Magnetic moments of MgCo4Ge6 (I-42m)

The starting structure is Materials Project mp-1206386.

Method
VASP relaxed the atoms and the lattice in PBE, with PBE PAW potentials (Mg, Co, Ge_d), a 520 eV cutoff, Gaussian smearing of 0.1 eV and 6×6×6 k-points along the computed cell's own vectors. The spins are collinear and spin–orbit coupling is left out, so no moment has an orbital part. An atom's moment is the part within a sphere round it, so the atoms' moments needn't add up to the cell's.

Computing times, on virtual CPUs of a shared Intel Xeon server
Method | k-points | Work | Runs | Total CPU time
PBE (VASP) | 6×6×6 | 1 cell of 11 atoms, relaxed | 5 | 7.6 h
A total includes any relaxation, mostly from another method's geometry, and further runs for band edges, spin states, other properties or references, whose cells and meshes can differ.

The PBE formation energy is against the pure elements, each relaxed by the same method, and has no fitted corrections. In a test on known compounds, such values lay typically 0.05 eV per atom from measured enthalpies, and over 0.18 in one case of ten. It doesn't show whether the crystal is stable against other compounds.

Results
Property | Method and value
Net spin moment of the 11-atom cell | PBE gives 0.00 μB
Formation energy | PBE gives −0.253 eV/atom
Volume | PBE gives 15.04 Å³ per atom

In PBE the state given has no atom with a moment of 0.1 μB or more, and no gap or one of under 0.1 eV. Its spins started with sizes of 2.5 μB on Co. The crystal was first relaxed from a start with parallel spins, and two other patterns of signs were then tried at that geometry. Both ended with much the same moments as the first. An order that wasn't tried may lie lower. The relaxation kept the symmetry of the atoms and their starting spins. Any distortions of under 0.02 Å were then averaged out.

Structure
The crystal is tetragonal (I-42m). Its 11-atom cell in extended XYZ format, in Å:
11
Lattice="-3.0805 3.0805 4.3575 3.0805 -3.0805 4.3575 3.0805 3.0805 -4.3575" pbc="T T T"
Mg 0 0 0
Co 1.971 1.971 0.686
Co 1.109 1.109 5.044
Co -1.109 1.109 3.671
Co 1.109 -1.109 3.671
Ge 1.031 1.031 2.56
Ge 2.049 2.049 -1.798
Ge 1.031 -1.031 6.155
Ge -1.031 1.031 6.155
Ge 0 3.08 0
Ge 3.08 0 0

Spin moments in μB, in the same order of atoms:
PBE: 0.00 0.00 0.00 0.00 0.00 0.00 0.00 0.00 0.00 0.00 0.00